Relaxed structures: P

In pure P, every P atom was replaced by Cl or As. Each began in the structure of P, and the atoms and the lattice relaxed within its symmetry.

P (Cmce), relaxed in optB88-vdW (SIESTA):
{"group": "Cmce", "cell": {"a": 3.376, "b": 10.708, "c": 4.455}, "sites": [["P", "8f", 0, 0.1023, 0.5791]]}

Cl (Cmce), unstable to distortion according to a learned potential, relaxed in PBE+D3(BJ) (VASP):
{"group": "Cmce", "cell": {"a": 4.371, "b": 13.705, "c": 3.865}, "sites": [["Cl", "8f", 0, 0.128, 0.3297]]}

Cl (Cmce), unstable to distortion according to a learned potential, relaxed in optB88-vdW (SIESTA) (doubtful: it relaxed to a cell whose proportions differ from the given one's by over 8%):
{"group": "Cmce", "cell": {"a": 4.487, "b": 12.857, "c": 3.658}, "sites": [["Cl", "8f", 0, 0.1279, 0.3358]]}

As (Cmce), relaxed in optB88-vdW (SIESTA) (doubtful: it relaxed to a cell whose proportions differ from the given one's by over 8%):
{"group": "Cmce", "cell": {"a": 3.776, "b": 11.362, "c": 4.693}, "sites": [["As", "8f", 0, 0.1089, 0.5665]]}
